Crystal record: Ti4RuCu3 (P4mm)

Ti4RuCu3 was modelled from Ti4CoCu3 (P4mm; itself made from TiCu by substitution) by replacing Co by Ru.

Method
We optimised the atoms and lattice with plane-wave r2SCAN in our DFT code, keeping the symmetry. For comparison we relaxed it with the hybrid HSE06 (our DFT code), PBEsol (our DFT code) and the machine-learned potential MACE-MPA-0.

Computing times, on virtual CPUs of a shared AMD EPYC server
Method | k-points | One run
r2SCAN (our DFT code) | 9×9×7 | 91 s on 1 CPU
PBEsol (our DFT code) | 9×9×7 | 54 s on 1 CPU
r2SCAN-L (VASP) | 9×9×7 | not given
LAK (VASP) | 9×9×7 | not given
HSE06 (our DFT code) | 7×7×6 | 60 s on 6 CPUs
MACE-MPA-0 | n/a | under 1 s on 1 CPU
PBEsol+DMFT (w2dynamics) | 10×10×8 | not given
One run is the wall time to compute the 8-atom cell from scratch, at fixed geometry with those k-points, plus any analysis of its bands, orbitals and charges, which differs between methods. DMFT's k-points and times are for primitive cells, which can have fewer atoms, and one run covers its bands and all the iterations of its loop.

HSE06 tends to make a metal's bands too wide and its moments too large, so a GGA is often nearer to measurement. The density of states is a broadened average over interpolated bands, and can be 20% or more from the value at the Fermi level itself.

Structure
The crystal is tetragonal (P4mm). Its primitive cell in POSCAR format:
Ti4RuCu3
1.0
4.3597 0 0
0 4.3597 0
0 0 6.0308
Ti Ru Cu
4 1 3
Direct
0 0.5 0.6477
0.5 0.5 0.3512
0.5 0 0.6477
0 0 0.3594
0 0 0.869
0 0.5 0.1155
0.5 0.5 0.8939
0.5 0 0.1155

Properties
Property | r2SCAN | HSE06 | PBEsol | MACE-MPA-0
Formation energy (eV/atom) | −0.165 | −0.156 | −0.155 | −0.166
Volume per atom (Å³) | 14.33 | 14.46 | 14.02 | 14.56
Bulk modulus (GPa) | n/a | n/a | 154 | 144
Density of states at E_F (states/eV per atom) | 0.83 | 0.48 | 0.88 | n/a
Shear modulus (GPa) | n/a | n/a | 56 | 51
Debye temperature from elasticity (K) | n/a | n/a | 388 | 373
Highest phonon at Γ (cm⁻¹) | 295 | n/a | 296 | 273

It has no band gap in r2SCAN. It has none in HSE06 either. Dynamical mean-field theory (PBEsol+DMFT in w2dynamics; U = 4.7 eV and J = 0.62 eV on Ru d; U = 3.7 eV and J = 0.57 eV on Ti d) describes the paramagnet at 600 K. Such results depend on U and J. The paramagnet is a Fermi liquid. It has a mass enhancement of 1.2 and no large unscreened d moment.

Stability
At 0 K, r2SCAN finds no imaginary vibration at the zone centre.